Hexagonal CoCu from first principles

The starting structure is that of Co (P6_3/mmc), with half of the Co replaced by Cu in one ordered arrangement.

How was it computed?
PBE: plane-wave DFT (VASP), gave the structure
MACE-MPA-0: machine-learned potential, relaxed for itself

Computing times, on virtual CPUs of a shared server
Method | k-points | One run
PBE (VASP) | 19×19×10 | 93 s on 1 CPU
MACE-MPA-0 | n/a | under 1 s on 1 CPU
One run is the wall time to compute the 2-atom cell from scratch, at fixed geometry with those k-points, plus any analysis of its bands, orbitals and charges, which differs between methods.

The density of states is a broadened average over interpolated bands, and can be 20% or more from the value at the Fermi level itself. The Fermi velocity is from interpolated bands, which at times puts it 10 to 20% too low. Bulk CoCu was computed with parallel spins. At its relaxed geometry under PBE, the lower of two antiparallel starts ends about 20 meV per magnetic atom higher, and no other order was tried.

Where are the atoms?
The crystal is hexagonal (P-6m2). Its primitive cell in extended XYZ format, in Å:
2
Lattice="2.4937 0 0 -1.2469 2.1596 0 0 0 4.2635" pbc="T T T"
Co 0 0 0
Cu 0 1.44 2.132

What does the calculation predict?
Formation energy (eV/atom): PBE gives 0.147, MACE-MPA-0 gives 0.150
Spin moment per atom (μB): PBE gives 0.79
Volume per atom (Å³): PBE gives 11.48, MACE-MPA-0 gives 11.44
Bulk modulus (GPa): MACE-MPA-0 gives 162
Density of states at E_F (states/eV per atom): PBE gives 0.98
Mean Fermi velocity (10⁵ m/s): PBE gives 3.3

It has no band gap in PBE, and the states at the Fermi level are mainly Co d.

What is known of its stability?
At 0 K, MACE-MPA-0 finds no imaginary vibration in a supercell of 64 atoms. In PBE it is unstable against its elements.